Relaxed structures from a DFT study of interstitial N in WS2 (P63/mmc)

They can include metastable forms and reference structures, such as a clean host or a free molecule. Learned potentials proposed many of the starting structures, and made any amorphous part.

A periodic cell (NS36W18, charge +1), relaxed in DD-RSH-CAM:
55
Lattice="9.5115 0 0 4.7557 8.2372 0 0 0 12.4942" pbc="T T T"
S 1.58 0.903 1.563
S 4.749 0.9 1.568
S 7.92 0.902 1.562
S 3.173 3.642 1.557
S 6.332 3.643 1.557
S 9.506 3.655 1.558
S 4.751 6.39 1.563
S 7.919 6.401 1.557
S 11.093 6.401 1.556
W 3.158 1.813 3.115
W 6.33 1.812 3.113
W 9.5 1.815 3.107
W 4.747 4.555 3.111
W 7.904 4.569 3.098
W 11.1 4.568 3.096
W 6.33 7.304 3.111
W 9.502 7.302 3.113
W 12.673 7.302 3.109
S 9.507 3.688 4.614
S 1.578 0.898 4.659
S 4.75 0.899 4.665
S 7.919 0.896 4.656
S 6.337 3.648 4.661
S 3.165 3.651 4.661
S 4.751 6.39 4.663
S 7.917 6.395 4.661
S 11.096 6.393 4.66
S 9.519 2.399 6.989
S 3.108 1.775 7.906
S 6.355 1.771 7.907
S 4.738 4.547 7.89
S 7.84 4.593 7.876
S 11.147 4.603 7.877
S 6.294 7.317 7.907
S 9.492 7.29 7.887
S 12.688 7.32 7.916
N 9.506 1.607 8.431
W 9.505 3.54 9.325
W 4.734 0.88 9.446
W 3.164 3.625 9.43
W 6.321 3.62 9.431
W 7.89 6.392 9.439
W 11.097 6.391 9.445
W 1.559 0.856 9.517
W 7.924 0.868 9.515
W 4.745 6.375 9.465
S 7.95 4.511 10.92
S 11.039 4.51 10.925
S 3.16 1.805 11.012
S 6.305 1.797 11.01
S 4.741 4.525 10.994
S 6.333 7.256 11.038
S 9.488 7.274 10.988
S 12.656 7.267 11.03
S 9.495 1.812 11.072

A periodic cell (NS36W18, net moment 1 μB), relaxed in DD-RSH-CAM:
55
Lattice="9.5115 0 0 4.7557 8.2372 0 0 0 12.4942" pbc="T T T"
S 1.584 0.901 1.53
S 4.749 0.9 1.538
S 7.917 0.9 1.53
S 3.172 3.648 1.534
S 6.332 3.647 1.534
S 9.507 3.65 1.531
S 4.751 6.386 1.533
S 7.925 6.396 1.53
S 11.086 6.396 1.53
W 3.161 1.814 3.083
W 6.327 1.812 3.081
W 9.501 1.807 3.077
W 4.748 4.556 3.089
W 7.91 4.564 3.075
W 11.095 4.563 3.074
W 6.335 7.299 3.075
W 9.501 7.302 3.088
W 12.669 7.297 3.074
S 1.592 0.883 4.612
S 4.75 0.904 4.638
S 7.907 0.882 4.611
S 3.164 3.649 4.638
S 6.34 3.646 4.638
S 9.508 3.674 4.597
S 4.751 6.395 4.633
S 7.918 6.392 4.635
S 11.095 6.392 4.634
S 9.499 2.083 6.818
S 3.105 1.791 7.932
S 6.365 1.79 7.933
S 4.739 4.543 7.92
S 7.926 4.524 7.932
S 11.061 4.528 7.933
S 6.305 7.333 7.93
S 9.491 7.29 7.91
S 12.682 7.332 7.93
N 9.496 1.773 8.441
W 1.544 0.904 9.53
W 4.739 0.889 9.461
W 7.937 0.904 9.527
W 3.152 3.632 9.469
W 6.335 3.63 9.47
W 9.499 3.6 9.522
W 4.744 6.387 9.47
W 7.906 6.383 9.464
W 11.087 6.384 9.464
S 3.165 1.802 11.03
S 6.307 1.797 11.028
S 4.74 4.545 11.012
S 7.908 4.555 11.026
S 11.083 4.556 11.025
S 6.33 7.28 11.03
S 9.492 7.291 11.003
S 12.658 7.28 11.028
S 9.491 1.799 11.124

A periodic cell (NS36W18, charge -1), relaxed in DD-RSH-CAM:
55
Lattice="9.5115 0 0 4.7557 8.2372 0 0 0 12.4942" pbc="T T T"
S 1.587 0.908 1.49
S 4.755 0.905 1.492
S 7.925 0.908 1.49
S 3.175 3.658 1.496
S 6.337 3.657 1.496
S 9.512 3.656 1.489
S 4.755 6.397 1.497
S 7.929 6.401 1.492
S 11.092 6.402 1.493
W 3.169 1.818 3.036
W 6.333 1.816 3.037
W 9.506 1.819 3.045
W 4.752 4.565 3.048
W 7.924 4.57 3.036
W 11.09 4.568 3.036
W 6.342 7.309 3.037
W 9.505 7.31 3.046
W 12.672 7.309 3.037
S 1.608 0.895 4.571
S 4.756 0.909 4.597
S 7.907 0.896 4.572
S 6.347 3.649 4.596
S 3.167 3.652 4.597
S 9.512 3.681 4.572
S 4.755 6.405 4.595
S 7.924 6.397 4.596
S 11.097 6.399 4.597
S 9.532 1.855 6.773
S 3.109 1.821 7.922
S 6.394 1.821 7.92
S 7.966 4.537 7.924
S 11.052 4.536 7.924
S 4.755 4.582 7.904
S 9.505 7.323 7.903
S 6.322 7.382 7.923
S 12.697 7.378 7.92
N 9.513 1.837 8.444
W 4.757 0.928 9.45
W 1.552 0.942 9.536
W 7.962 0.941 9.527
W 9.512 3.625 9.535
W 3.166 3.664 9.451
W 6.354 3.663 9.453
W 4.759 6.427 9.454
W 7.918 6.409 9.455
W 11.105 6.411 9.45
S 3.188 1.842 11.019
S 6.32 1.835 11.016
S 4.755 4.58 10.991
S 7.913 4.591 11.02
S 11.111 4.59 11.018
S 6.345 7.311 11.021
S 9.509 7.324 10.985
S 12.672 7.309 11.016
S 9.506 1.83 11.134

A periodic cell (NS36W18, charge -3), relaxed in DD-RSH-CAM:
55
Lattice="9.5115 0 0 4.7557 8.2372 0 0 0 12.4942" pbc="T T T"
N 4.721 7.813 0.063
S 4.74 6.755 1.22
S 1.609 0.95 1.625
S 4.76 0.926 1.642
S 7.898 0.952 1.637
S 9.52 3.661 1.627
S 7.913 6.387 1.6
S 11.114 6.389 1.605
S 3.231 3.705 1.659
S 6.294 3.699 1.671
W 6.273 7.306 3.118
W 9.505 7.307 3.148
W 12.729 7.306 3.129
W 3.173 1.832 3.197
W 6.329 1.833 3.208
W 9.511 1.829 3.172
W 7.921 4.557 3.178
W 11.105 4.558 3.174
W 4.766 4.574 3.3
S 1.574 0.886 4.707
S 4.752 0.882 4.725
S 7.941 0.891 4.71
S 9.521 3.659 4.723
S 4.761 6.439 4.736
S 7.913 6.41 4.685
S 11.103 6.407 4.689
S 3.154 3.647 4.761
S 6.383 3.652 4.768
S 9.51 7.339 7.747
S 3.163 1.834 7.786
S 6.347 1.828 7.79
S 9.505 1.817 7.791
S 4.752 4.574 7.777
S 7.921 4.569 7.764
S 11.096 4.572 7.764
S 6.329 7.335 7.757
S 12.691 7.339 7.754
W 1.587 0.907 9.34
W 4.758 0.915 9.324
W 7.932 0.899 9.35
W 3.171 3.674 9.327
W 6.346 3.672 9.329
W 9.513 3.667 9.314
W 4.756 6.422 9.317
W 7.927 6.422 9.283
W 11.106 6.428 9.281
S 3.171 1.833 10.88
S 6.334 1.832 10.882
S 9.514 1.835 10.887
S 4.752 4.588 10.874
S 7.93 4.598 10.859
S 11.089 4.6 10.861
S 6.335 7.308 10.884
S 9.511 7.314 10.86
S 12.695 7.307 10.905

A periodic cell (NS36W18, charge +1, net moment 2 μB), relaxed in DD-RSH-CAM:
55
Lattice="9.5115 0 0 4.7557 8.2372 0 0 0 12.4942" pbc="T T T"
S 1.581 0.9 1.546
S 4.749 0.896 1.546
S 7.918 0.898 1.546
S 3.171 3.647 1.54
S 6.333 3.647 1.539
S 9.506 3.647 1.546
S 4.752 6.388 1.54
S 7.921 6.394 1.544
S 11.088 6.393 1.543
W 3.165 1.818 3.092
W 6.323 1.818 3.09
W 9.5 1.81 3.093
W 4.747 4.556 3.098
W 7.908 4.562 3.089
W 11.096 4.559 3.087
W 6.329 7.295 3.092
W 9.501 7.3 3.101
W 12.675 7.291 3.09
S 1.599 0.889 4.623
S 4.749 0.903 4.646
S 7.899 0.884 4.62
S 3.168 3.649 4.648
S 6.335 3.649 4.649
S 9.506 3.677 4.619
S 4.752 6.387 4.649
S 7.918 6.39 4.648
S 11.095 6.387 4.646
S 9.446 1.847 6.797
S 3.117 1.804 7.92
S 6.349 1.81 7.917
S 7.927 4.531 7.918
S 11.061 4.526 7.921
S 4.736 4.555 7.911
S 6.313 7.334 7.919
S 9.493 7.301 7.893
S 12.681 7.325 7.919
N 9.509 1.81 8.423
W 1.558 0.908 9.514
W 4.743 0.894 9.452
W 7.933 0.907 9.502
W 3.153 3.639 9.465
W 6.332 3.645 9.461
W 9.504 3.621 9.51
W 4.748 6.396 9.463
W 7.916 6.391 9.454
W 11.08 6.392 9.451
S 3.167 1.807 11.024
S 6.316 1.804 11.014
S 4.74 4.557 11.01
S 7.909 4.564 11.018
S 11.083 4.566 11.022
S 6.337 7.293 11.023
S 9.496 7.301 11.001
S 12.655 7.295 11.015
S 9.491 1.806 11.1

A periodic cell (NS36W18, atomic moments summing to 0.7 μB), relaxed in r2SCAN+rVV10:
55
Lattice="9.5115 0 0 4.7557 8.2372 0 0 0 12.4942" pbc="T T T"
S 1.582 0.929 1.523
S 4.748 0.924 1.52
S 7.914 0.926 1.522
S 3.166 3.683 1.525
S 6.326 3.681 1.523
S 9.504 3.679 1.52
S 4.744 6.419 1.525
S 7.923 6.424 1.521
S 11.085 6.421 1.529
W 3.167 1.847 3.074
W 6.32 1.842 3.073
W 9.493 1.84 3.076
W 4.742 4.588 3.091
W 7.911 4.592 3.073
W 11.084 4.585 3.082
W 6.33 7.32 3.075
W 9.497 7.331 3.089
W 12.666 7.325 3.081
S 1.602 0.917 4.6
S 4.75 0.933 4.644
S 7.893 0.925 4.616
S 3.162 3.674 4.649
S 6.336 3.675 4.644
S 9.493 3.698 4.618
S 4.749 6.426 4.649
S 7.917 6.418 4.645
S 11.09 6.418 4.648
S 9.73 1.716 6.804
S 3.127 1.854 7.924
S 6.369 1.854 7.922
S 4.735 4.608 7.909
S 7.937 4.568 7.919
S 11.047 4.57 7.921
S 9.491 7.35 7.902
S 6.313 7.378 7.922
S 12.677 7.392 7.925
N 9.469 1.872 8.439
W 4.746 0.949 9.464
W 1.546 0.965 9.528
W 7.935 0.958 9.533
W 3.152 3.694 9.467
W 6.335 3.694 9.469
W 9.498 3.663 9.531
W 7.91 6.432 9.465
W 11.083 6.436 9.461
W 4.744 6.45 9.47
S 3.165 1.859 11.036
S 6.307 1.861 11.038
S 4.738 4.606 11.021
S 7.902 4.615 11.039
S 11.086 4.613 11.039
S 6.332 7.343 11.037
S 9.493 7.349 11.012
S 12.654 7.335 11.04
S 9.492 1.857 11.134
